Relaxed structures: TaPbS2

Films of TaPbS2 with (11-20) faces were cut to different thicknesses. Each has the bulk's composition, and bare surfaces. Indices refer to the conventional cell of the ordered crystal (P63/mmc). The in-plane lattice was held at the bulk's, and all atoms relaxed.

The (11-20) surface of TaPbS2 (P63/mmc), 4.9 Å film, relaxed in LDA:
24
Lattice="17.6204 0 0 0 5.7144 0 0 0 16.2992" pbc="T T F"
S 2.832 2.753 6.394
S 5.978 2.753 6.394
S 11.643 2.961 6.394
S 14.788 2.961 6.394
Pb 0 2.857 6.533
Pb 8.81 2.857 6.533
Ta 13.215 1.287 6.836
Ta 4.405 4.428 6.836
Pb 0 0 8.15
S 2.798 0.025 8.15
S 6.012 0.025 8.15
Pb 8.81 0 8.15
Ta 4.405 1.899 8.15
Ta 13.215 3.816 8.15
S 11.609 5.69 8.15
S 14.822 5.69 8.15
Ta 13.215 1.287 9.463
Ta 4.405 4.428 9.463
Pb 0 2.857 9.766
Pb 8.81 2.857 9.766
S 2.832 2.753 9.905
S 5.978 2.753 9.905
S 11.643 2.961 9.905
S 14.788 2.961 9.905

The (11-20) surface of TaPbS2 (P63/mmc), 6.6 Å film, relaxed in LDA:
32
Lattice="17.6204 0 0 0 5.7144 0 0 0 17.9488" pbc="T T F"
S 2.806 2.564 6.494
S 6.004 2.564 6.494
S 11.617 3.15 6.494
S 14.814 3.15 6.494
Pb 0 2.857 6.689
Pb 8.81 2.857 6.689
Ta 13.215 1.499 6.856
Ta 4.405 4.215 6.856
Pb 0 0 8.068
Pb 8.81 0 8.068
S 11.631 0.233 8.127
S 14.799 0.233 8.127
S 2.821 5.482 8.127
S 5.989 5.482 8.127
Ta 4.405 1.642 8.182
Ta 13.215 4.072 8.182
Ta 13.215 1.215 9.767
S 2.821 2.625 9.822
S 5.989 2.625 9.822
S 11.631 3.09 9.822
S 14.799 3.09 9.822
Ta 4.405 4.499 9.767
Pb 0 2.857 9.881
Pb 8.81 2.857 9.881
Ta 4.405 1.358 11.093
Ta 13.215 4.357 11.093
Pb 0 0 11.259
Pb 8.81 0 11.259
S 11.617 0.293 11.455
S 14.814 0.293 11.455
S 2.806 5.421 11.455
S 6.004 5.421 11.455

The (11-20) surface of TaPbS2 (P63/mmc), 8.2 Å film, relaxed in LDA:
40
Lattice="17.6204 0 0 0 5.7144 0 0 0 19.5984" pbc="T T F"
S 2.836 2.715 6.431
S 5.974 2.715 6.431
S 11.646 2.999 6.431
S 14.784 2.999 6.431
Pb 0 2.857 6.701
Pb 8.81 2.857 6.701
Ta 13.215 1.315 6.827
Ta 4.405 4.4 6.827
Pb 0 0 8.14
Pb 8.81 0 8.14
S 11.64 0.086 8.175
S 14.79 0.086 8.175
Ta 4.405 1.794 8.156
Ta 13.215 3.921 8.156
S 2.83 5.628 8.175
S 5.98 5.628 8.175
Ta 13.215 1.12 9.799
S 2.851 2.694 9.799
S 5.96 2.694 9.799
Pb 0 2.857 9.799
Pb 8.81 2.857 9.799
S 11.661 3.021 9.799
S 14.77 3.021 9.799
Ta 4.405 4.595 9.799
S 11.64 0.086 11.423
S 14.79 0.086 11.423
Ta 4.405 1.794 11.442
Ta 13.215 3.921 11.442
S 2.83 5.628 11.423
S 5.98 5.628 11.423
Pb 0 0 11.458
Pb 8.81 0 11.458
Ta 13.215 1.315 12.771
Ta 4.405 4.4 12.771
Pb 0 2.857 12.898
Pb 8.81 2.857 12.898
S 2.836 2.715 13.167
S 5.974 2.715 13.167
S 11.646 2.999 13.167
S 14.784 2.999 13.167
